Crystal record: Ta7Cr (R-3m)

This crystal was built from Ta7Mo (R-3m) by replacing Mo by Cr.

VASP relaxed the cell in r2SCAN, with PBE PAW potentials (Cr, Ta_pv), a 500 eV cutoff, Gaussian smearing of 0.1 eV. A copy was also relaxed with PBEsol (VASP) and the machine-learned potential SevenNet-l3i5.

Computing times, on virtual CPUs of a shared Intel Xeon server
Method | k-points | One run
r2SCAN (VASP) | 9×9×9 | 4.8 min on 4 CPUs
PBEsol (VASP) | 9×9×9 | 3.5 min on 2 CPUs
revTPSS (VASP) | 9×9×9 | 7.3 min on 2 CPUs
MS-B86bl (VASP) | 9×9×9 | 3.7 min on 6 CPUs
SevenNet-l3i5 | n/a | under 1 s on 1 CPU
One run is the wall time to compute the 8-atom cell from scratch, at fixed geometry with those k-points, plus any analysis of its bands, orbitals and charges, which differs between methods.

The properties listed below are for a state with no moment on Cr. The density of states is a broadened average over interpolated bands, and can be 20% or more from the value at the Fermi level itself.

The crystal is trigonal, R-3m (No. 166, hexagonal axes), with a = 4.598 Å, c = 22.638 Å. Its sites are Cr 3b (0, 0, 1/2); Ta 3a (0, 0, 0), 6c (0, 0, 0.1291), 6c (0, 0, 0.2522), 6c (0, 0, 0.3795).

At 0 K, SevenNet-l3i5 finds no imaginary vibration in a supercell of 64 atoms. In r2SCAN it is unstable against its elements.

Property | r2SCAN | PBEsol | SevenNet-l3i5
Formation energy (eV/atom) | 0.090 | 0.052 | 0.060
Volume per atom (Å³) | 17.27 | 16.87 | 17.56
Bulk modulus (GPa) | n/a | n/a | 200
Density of states at E_F (states/eV per atom) | 1.18 | 1.22 | n/a

It has no band gap in r2SCAN, and the states at the Fermi level are mainly Ta d.